Relaxed structures: Cd2Mg3S2Te3

Biaxial strain was applied to Cd2Mg3S2Te3 in the (0001) plane. Positive strain is tensile. Indices refer to the conventional cell of the ordered crystal (R3m). The atoms and the rest of the lattice relaxed, so that the only stress is the imposed one.

Cd2Mg3S2Te3 (R3m), relaxed in HSE06 (our DFT code):
{"group": "R3m", "cell": {"a": 4.381, "c": 54.181}, "sites": [["Cd", "3a", 0, 0, 0.0078], ["Cd", "3a", 0, 0, 0.4012], ["Mg", "3a", 0, 0, 0.1972], ["Mg", "3a", 0, 0, 0.6017], ["Mg", "3a", 0, 0, 0.7928], ["S", "3a", 0, 0, 0.0547], ["S", "3a", 0, 0, 0.4484], ["Te", "3a", 0, 0, 0.2488], ["Te", "3a", 0, 0, 0.6532], ["Te", "3a", 0, 0, 0.8443]]}

Cd2Mg3S2Te3 (R3m), relaxed in AM05 (VASP):
{"group": "R3m", "cell": {"a": 4.371, "c": 54.056}, "sites": [["Cd", "3a", 0, 0, 0.0079], ["Cd", "3a", 0, 0, 0.4011], ["Mg", "3a", 0, 0, 0.1972], ["Mg", "3a", 0, 0, 0.602], ["Mg", "3a", 0, 0, 0.7923], ["S", "3a", 0, 0, 0.0547], ["S", "3a", 0, 0, 0.4482], ["Te", "3a", 0, 0, 0.2489], ["Te", "3a", 0, 0, 0.6537], ["Te", "3a", 0, 0, 0.844]]}

Cd2Mg3S2Te3 (R3m), relaxed in rSCAN (VASP):
{"group": "R3m", "cell": {"a": 4.379, "c": 54.078}, "sites": [["Cd", "3a", 0, 0, 0.0079], ["Cd", "3a", 0, 0, 0.4012], ["Mg", "3a", 0, 0, 0.1971], ["Mg", "3a", 0, 0, 0.6016], ["Mg", "3a", 0, 0, 0.7926], ["S", "3a", 0, 0, 0.0548], ["S", "3a", 0, 0, 0.4485], ["Te", "3a", 0, 0, 0.2488], ["Te", "3a", 0, 0, 0.6532], ["Te", "3a", 0, 0, 0.8443]]}

Cd2Mg3S2Te3 (R3m), relaxed in HISS (our DFT code):
{"group": "R3m", "cell": {"a": 4.365, "c": 54.001}, "sites": [["Cd", "3a", 0, 0, 0.0079], ["Cd", "3a", 0, 0, 0.401], ["Mg", "3a", 0, 0, 0.1972], ["Mg", "3a", 0, 0, 0.6019], ["Mg", "3a", 0, 0, 0.7926], ["S", "3a", 0, 0, 0.0547], ["S", "3a", 0, 0, 0.4481], ["Te", "3a", 0, 0, 0.2489], ["Te", "3a", 0, 0, 0.6535], ["Te", "3a", 0, 0, 0.8442]]}

Cd2Mg3S2Te3 (R3m), -1% biaxial strain in the (0001) plane, relaxed in HSE06 (our DFT code):
{"group": "R3m", "cell": {"a": 4.337, "c": 54.594}, "sites": [["Cd", "3a", 0, 0, 0.008], ["Cd", "3a", 0, 0, 0.4014], ["Mg", "3a", 0, 0, 0.1974], ["Mg", "3a", 0, 0, 0.6019], ["Mg", "3a", 0, 0, 0.793], ["S", "3a", 0, 0, 0.0545], ["S", "3a", 0, 0, 0.4482], ["Te", "3a", 0, 0, 0.2485], ["Te", "3a", 0, 0, 0.653], ["Te", "3a", 0, 0, 0.8441]]}

Cd2Mg3S2Te3 (R3m), -1% biaxial strain in the (0001) plane, relaxed in PBEsol (our DFT code):
{"group": "R3m", "cell": {"a": 4.308, "c": 54.27}, "sites": [["Cd", "3a", 0, 0, 0.5988], ["Cd", "3a", 0, 0, 0.9915], ["Mg", "3a", 0, 0, 0.2077], ["Mg", "3a", 0, 0, 0.3977], ["Mg", "3a", 0, 0, 0.8027], ["S", "3a", 0, 0, 0.5521], ["S", "3a", 0, 0, 0.9453], ["Te", "3a", 0, 0, 0.1564], ["Te", "3a", 0, 0, 0.3464], ["Te", "3a", 0, 0, 0.7514]]}

Cd2Mg3S2Te3 (R3m), -1% biaxial strain in the (0001) plane, relaxed in r2SCAN (our DFT code):
{"group": "R3m", "cell": {"a": 4.338, "c": 54.524}, "sites": [["Cd", "3a", 0, 0, 0.0081], ["Cd", "3a", 0, 0, 0.4013], ["Mg", "3a", 0, 0, 0.1974], ["Mg", "3a", 0, 0, 0.6019], ["Mg", "3a", 0, 0, 0.7928], ["S", "3a", 0, 0, 0.0546], ["S", "3a", 0, 0, 0.4482], ["Te", "3a", 0, 0, 0.2486], ["Te", "3a", 0, 0, 0.6531], ["Te", "3a", 0, 0, 0.844]]}

Cd2Mg3S2Te3 (R3m), -1% biaxial strain in the (0001) plane, relaxed in rSCAN (VASP):
{"group": "R3m", "cell": {"a": 4.335, "c": 54.493}, "sites": [["Cd", "3a", 0, 0, 0.5986], ["Cd", "3a", 0, 0, 0.9919], ["Mg", "3a", 0, 0, 0.2072], ["Mg", "3a", 0, 0, 0.3982], ["Mg", "3a", 0, 0, 0.8027], ["S", "3a", 0, 0, 0.5516], ["S", "3a", 0, 0, 0.9453], ["Te", "3a", 0, 0, 0.156], ["Te", "3a", 0, 0, 0.347], ["Te", "3a", 0, 0, 0.7515]]}

Cd2Mg3S2Te3 (R3m), -1% biaxial strain in the (0001) plane, relaxed in HISS (our DFT code):
{"group": "R3m", "cell": {"a": 4.321, "c": 54.411}, "sites": [["Cd", "3a", 0, 0, 0.0081], ["Cd", "3a", 0, 0, 0.4013], ["Mg", "3a", 0, 0, 0.1974], ["Mg", "3a", 0, 0, 0.6021], ["Mg", "3a", 0, 0, 0.7928], ["S", "3a", 0, 0, 0.0545], ["S", "3a", 0, 0, 0.448], ["Te", "3a", 0, 0, 0.2486], ["Te", "3a", 0, 0, 0.6533], ["Te", "3a", 0, 0, 0.844]]}

Cd2Mg3S2Te3 (R3m), +1% biaxial strain in the (0001) plane, relaxed in HSE06 (our DFT code):
{"group": "R3m", "cell": {"a": 4.424, "c": 53.775}, "sites": [["Cd", "3a", 0, 0, 0.599], ["Cd", "3a", 0, 0, 0.9925], ["Mg", "3a", 0, 0, 0.2074], ["Mg", "3a", 0, 0, 0.3985], ["Mg", "3a", 0, 0, 0.803], ["S", "3a", 0, 0, 0.5515], ["S", "3a", 0, 0, 0.9452], ["Te", "3a", 0, 0, 0.1554], ["Te", "3a", 0, 0, 0.3465], ["Te", "3a", 0, 0, 0.751]]}

Cd2Mg3S2Te3 (R3m), +1% biaxial strain in the (0001) plane, relaxed in PBEsol (our DFT code):
{"group": "R3m", "cell": {"a": 4.395, "c": 53.388}, "sites": [["Cd", "3a", 0, 0, 0.0079], ["Cd", "3a", 0, 0, 0.4007], ["Mg", "3a", 0, 0, 0.1969], ["Mg", "3a", 0, 0, 0.6019], ["Mg", "3a", 0, 0, 0.7919], ["S", "3a", 0, 0, 0.0551], ["S", "3a", 0, 0, 0.4482], ["Te", "3a", 0, 0, 0.2491], ["Te", "3a", 0, 0, 0.6541], ["Te", "3a", 0, 0, 0.8441]]}

Cd2Mg3S2Te3 (R3m), +1% biaxial strain in the (0001) plane, relaxed in r2SCAN (our DFT code):
{"group": "R3m", "cell": {"a": 4.426, "c": 53.689}, "sites": [["Cd", "3a", 0, 0, 0.0076], ["Cd", "3a", 0, 0, 0.4008], ["Mg", "3a", 0, 0, 0.197], ["Mg", "3a", 0, 0, 0.6015], ["Mg", "3a", 0, 0, 0.7924], ["S", "3a", 0, 0, 0.055], ["S", "3a", 0, 0, 0.4485], ["Te", "3a", 0, 0, 0.2491], ["Te", "3a", 0, 0, 0.6536], ["Te", "3a", 0, 0, 0.8445]]}

Cd2Mg3S2Te3 (R3m), +1% biaxial strain in the (0001) plane, relaxed in rSCAN (VASP):
{"group": "R3m", "cell": {"a": 4.423, "c": 53.666}, "sites": [["Cd", "3a", 0, 0, 0.0076], ["Cd", "3a", 0, 0, 0.4009], ["Mg", "3a", 0, 0, 0.1969], ["Mg", "3a", 0, 0, 0.6014], ["Mg", "3a", 0, 0, 0.7925], ["S", "3a", 0, 0, 0.055], ["S", "3a", 0, 0, 0.4486], ["Te", "3a", 0, 0, 0.249], ["Te", "3a", 0, 0, 0.6535], ["Te", "3a", 0, 0, 0.8445]]}

Cd2Mg3S2Te3 (R3m), +1% biaxial strain in the (0001) plane, relaxed in HISS (our DFT code):
{"group": "R3m", "cell": {"a": 4.409, "c": 53.593}, "sites": [["Cd", "3a", 0, 0, 0.5992], ["Cd", "3a", 0, 0, 0.9924], ["Mg", "3a", 0, 0, 0.2075], ["Mg", "3a", 0, 0, 0.3983], ["Mg", "3a", 0, 0, 0.803], ["S", "3a", 0, 0, 0.5518], ["S", "3a", 0, 0, 0.9452], ["Te", "3a", 0, 0, 0.1555], ["Te", "3a", 0, 0, 0.3463], ["Te", "3a", 0, 0, 0.7509]]}

Cd2Mg3S2Te3 (R3m), +2% biaxial strain in the (0001) plane, relaxed in HSE06 (our DFT code):
{"group": "R3m", "cell": {"a": 4.468, "c": 53.372}, "sites": [["Cd", "3a", 0, 0, 0.0072], ["Cd", "3a", 0, 0, 0.4008], ["Mg", "3a", 0, 0, 0.1968], ["Mg", "3a", 0, 0, 0.6013], ["Mg", "3a", 0, 0, 0.7925], ["S", "3a", 0, 0, 0.055], ["S", "3a", 0, 0, 0.4486], ["Te", "3a", 0, 0, 0.2493], ["Te", "3a", 0, 0, 0.6537], ["Te", "3a", 0, 0, 0.8449]]}

Cd2Mg3S2Te3 (R3m), +2% biaxial strain in the (0001) plane, relaxed in PBEsol (our DFT code):
{"group": "R3m", "cell": {"a": 4.438, "c": 52.954}, "sites": [["Cd", "3a", 0, 0, 0.0076], ["Cd", "3a", 0, 0, 0.4005], ["Mg", "3a", 0, 0, 0.1967], ["Mg", "3a", 0, 0, 0.6017], ["Mg", "3a", 0, 0, 0.7917], ["S", "3a", 0, 0, 0.0553], ["S", "3a", 0, 0, 0.4484], ["Te", "3a", 0, 0, 0.2494], ["Te", "3a", 0, 0, 0.6543], ["Te", "3a", 0, 0, 0.8444]]}

Cd2Mg3S2Te3 (R3m), +2% biaxial strain in the (0001) plane, relaxed in r2SCAN (our DFT code):
{"group": "R3m", "cell": {"a": 4.47, "c": 53.277}, "sites": [["Cd", "3a", 0, 0, 0.0074], ["Cd", "3a", 0, 0, 0.4006], ["Mg", "3a", 0, 0, 0.1968], ["Mg", "3a", 0, 0, 0.6013], ["Mg", "3a", 0, 0, 0.7923], ["S", "3a", 0, 0, 0.0552], ["S", "3a", 0, 0, 0.4486], ["Te", "3a", 0, 0, 0.2494], ["Te", "3a", 0, 0, 0.6538], ["Te", "3a", 0, 0, 0.8448]]}

Cd2Mg3S2Te3 (R3m), +2% biaxial strain in the (0001) plane, relaxed in AM05 (VASP):
{"group": "R3m", "cell": {"a": 4.458, "c": 53.232}, "sites": [["Cd", "3a", 0, 0, 0.5993], ["Cd", "3a", 0, 0, 0.9926], ["Mg", "3a", 0, 0, 0.208], ["Mg", "3a", 0, 0, 0.3984], ["Mg", "3a", 0, 0, 0.8032], ["S", "3a", 0, 0, 0.5515], ["S", "3a", 0, 0, 0.945], ["Te", "3a", 0, 0, 0.1554], ["Te", "3a", 0, 0, 0.3459], ["Te", "3a", 0, 0, 0.7506]]}

Cd2Mg3S2Te3 (R3m), +2% biaxial strain in the (0001) plane, relaxed in rSCAN (VASP):
{"group": "R3m", "cell": {"a": 4.466, "c": 53.258}, "sites": [["Cd", "3a", 0, 0, 0.5993], ["Cd", "3a", 0, 0, 0.9927], ["Mg", "3a", 0, 0, 0.2077], ["Mg", "3a", 0, 0, 0.3988], ["Mg", "3a", 0, 0, 0.8033], ["S", "3a", 0, 0, 0.5513], ["S", "3a", 0, 0, 0.9448], ["Te", "3a", 0, 0, 0.1552], ["Te", "3a", 0, 0, 0.3463], ["Te", "3a", 0, 0, 0.7507]]}

Cd2Mg3S2Te3 (R3m), +2% biaxial strain in the (0001) plane, relaxed in HISS (our DFT code):
{"group": "R3m", "cell": {"a": 4.452, "c": 53.191}, "sites": [["Cd", "3a", 0, 0, 0.0073], ["Cd", "3a", 0, 0, 0.4006], ["Mg", "3a", 0, 0, 0.1968], ["Mg", "3a", 0, 0, 0.6014], ["Mg", "3a", 0, 0, 0.7923], ["S", "3a", 0, 0, 0.055], ["S", "3a", 0, 0, 0.4484], ["Te", "3a", 0, 0, 0.2494], ["Te", "3a", 0, 0, 0.654], ["Te", "3a", 0, 0, 0.8448]]}

Cd2Mg3S2Te3 (R3m), +2% biaxial strain in the (0001) plane, other dimensions held, relaxed in HSE06 (our DFT code):
{"group": "R3m", "cell": {"a": 4.468, "c": 54.183}, "sites": [["Cd", "3a", 0, 0, 0.0074], ["Cd", "3a", 0, 0, 0.4009], ["Mg", "3a", 0, 0, 0.197], ["Mg", "3a", 0, 0, 0.6015], ["Mg", "3a", 0, 0, 0.7927], ["S", "3a", 0, 0, 0.0546], ["S", "3a", 0, 0, 0.4483], ["Te", "3a", 0, 0, 0.2492], ["Te", "3a", 0, 0, 0.6536], ["Te", "3a", 0, 0, 0.8447]]}

Cd2Mg3S2Te3 (R3m), +2% biaxial strain in the (0001) plane, other dimensions held, relaxed in PBEsol (our DFT code):
{"group": "R3m", "cell": {"a": 4.438, "c": 53.827}, "sites": [["Cd", "3a", 0, 0, 0.0078], ["Cd", "3a", 0, 0, 0.4007], ["Mg", "3a", 0, 0, 0.1969], ["Mg", "3a", 0, 0, 0.6019], ["Mg", "3a", 0, 0, 0.792], ["S", "3a", 0, 0, 0.0549], ["S", "3a", 0, 0, 0.448], ["Te", "3a", 0, 0, 0.2492], ["Te", "3a", 0, 0, 0.6542], ["Te", "3a", 0, 0, 0.8443]]}

Cd2Mg3S2Te3 (R3m), +2% biaxial strain in the (0001) plane, other dimensions held, relaxed in r2SCAN (our DFT code):
{"group": "R3m", "cell": {"a": 4.47, "c": 54.109}, "sites": [["Cd", "3a", 0, 0, 0.0075], ["Cd", "3a", 0, 0, 0.4008], ["Mg", "3a", 0, 0, 0.197], ["Mg", "3a", 0, 0, 0.6015], ["Mg", "3a", 0, 0, 0.7925], ["S", "3a", 0, 0, 0.0548], ["S", "3a", 0, 0, 0.4483], ["Te", "3a", 0, 0, 0.2492], ["Te", "3a", 0, 0, 0.6537], ["Te", "3a", 0, 0, 0.8447]]}

Cd2Mg3S2Te3 (R3m), +2% biaxial strain in the (0001) plane, other dimensions held, relaxed in rSCAN (VASP):
{"group": "R3m", "cell": {"a": 4.466, "c": 54.078}, "sites": [["Cd", "3a", 0, 0, 0.5991], ["Cd", "3a", 0, 0, 0.9925], ["Mg", "3a", 0, 0, 0.2074], ["Mg", "3a", 0, 0, 0.3986], ["Mg", "3a", 0, 0, 0.8031], ["S", "3a", 0, 0, 0.5516], ["S", "3a", 0, 0, 0.9452], ["Te", "3a", 0, 0, 0.1553], ["Te", "3a", 0, 0, 0.3464], ["Te", "3a", 0, 0, 0.7508]]}

Cd2Mg3S2Te3 (R3m), +2% biaxial strain in the (0001) plane, other dimensions held, relaxed in HISS (our DFT code):
{"group": "R3m", "cell": {"a": 4.452, "c": 54.0}, "sites": [["Cd", "3a", 0, 0, 0.0075], ["Cd", "3a", 0, 0, 0.4008], ["Mg", "3a", 0, 0, 0.197], ["Mg", "3a", 0, 0, 0.6017], ["Mg", "3a", 0, 0, 0.7925], ["S", "3a", 0, 0, 0.0547], ["S", "3a", 0, 0, 0.4481], ["Te", "3a", 0, 0, 0.2493], ["Te", "3a", 0, 0, 0.6539], ["Te", "3a", 0, 0, 0.8446]]}
